Relaxed structures: YbZrSi2

Films of YbZrSi2 with (010) faces were cut to different thicknesses. Each has the bulk's composition, and bare surfaces. Indices refer to the conventional cell of the ordered crystal (Amm2). The in-plane lattice was held at the bulk's, and all atoms relaxed.

The (010) surface of YbZrSi2 (Amm2), 4.1 Å film, relaxed in PBE (VASP):
8
Lattice="10.3878 0 0 0 3.7422 0 0 0 15.0475" pbc="T T F"
Yb 6.59 0 6.083
Si 9.726 0 6.545
Si 0.847 1.871 6.684
Zr 3.613 1.871 6.884
Zr 8.807 1.871 8.163
Si 6.041 1.871 8.364
Si 4.532 0 8.502
Yb 1.396 0 8.965

The (010) surface of YbZrSi2 (Amm2), 6.1 Å film, relaxed in PBE (VASP):
12
Lattice="10.3878 0 0 0 3.7422 0 0 0 17.0949" pbc="T T F"
Yb 6.58 0 6.181
Si 0.721 1.871 6.446
Si 9.636 0 6.589
Zr 3.702 1.871 6.756
Yb 1.571 0 8.547
Si 4.449 0 8.547
Si 6.06 1.871 8.547
Zr 8.969 1.871 8.547
Zr 3.702 1.871 10.339
Si 9.636 0 10.506
Si 0.721 1.871 10.649
Yb 6.58 0 10.914

The (010) surface of YbZrSi2 (Amm2), 8.2 Å film, relaxed in PBE (VASP):
16
Lattice="10.3878 0 0 0 3.7422 0 0 0 19.1424" pbc="T T F"
Yb 6.574 0 6.124
Si 0.714 1.871 6.443
Si 9.627 0 6.61
Zr 3.647 1.871 6.736
Si 6.023 1.871 8.387
Si 4.42 0 8.549
Yb 1.544 0 8.588
Zr 9.002 1.871 8.608
Zr 3.808 1.871 10.535
Yb 6.738 0 10.554
Si 9.614 0 10.594
Si 0.83 1.871 10.755
Zr 8.841 1.871 12.406
Si 4.434 0 12.532
Si 5.908 1.871 12.699
Yb 1.38 0 13.018
